Crystal record: Mg5In3 (P3m1)

This crystal was derived from Cd5In3 (P3m1; itself made from Cd by substitution) by replacing Cd by Mg.

GPAW relaxed the cell in PBEsol, with GPAW's PBE PAW data sets, plane waves to 550 eV, Gaussian smearing of 0.1 eV. A copy was also relaxed with the machine-learned potential PET-OMat-S.

Computing times, on virtual CPUs of a shared server
Method | k-points | One run
PBEsol (GPAW) | 15×15×2 | 3.3 min on 8 CPUs
PET-OMat-S | n/a | under 1 s on 1 CPU
One run is the wall time to compute the 8-atom cell from scratch, at fixed geometry with those k-points, plus any analysis of its bands, orbitals and charges, which differs between methods.

The density of states is a broadened average over interpolated bands, and can be 20% or more from the value at the Fermi level itself.

Property | Method and value
Formation energy (eV/atom) | PBEsol gives −0.029, PET-OMat-S gives −0.023
Volume per atom (Å³) | PBEsol gives 23.18, PET-OMat-S gives 24.30
Density of states at E_F (states/eV per atom) | PBEsol gives 0.43

It has no band gap in PBEsol, and the states at the Fermi level are mainly In p, Mg s, In s and Mg p.

At 0 K, PET-OMat-S finds almost no stiffness against one strain.

The crystal is trigonal, P3m1 (No. 156), with a = 3.257 Å, c = 20.178 Å. Its sites are Mg 1c (2/3, 1/3, 0.1917), 1c (2/3, 1/3, 0.4352), 1b (1/3, 2/3, 0.5600), 1c (2/3, 1/3, 0.6856), 1b (1/3, 2/3, 0.8111); In 1b (1/3, 2/3, 0.0676), 1b (1/3, 2/3, 0.3134), 1c (2/3, 1/3, 0.9354).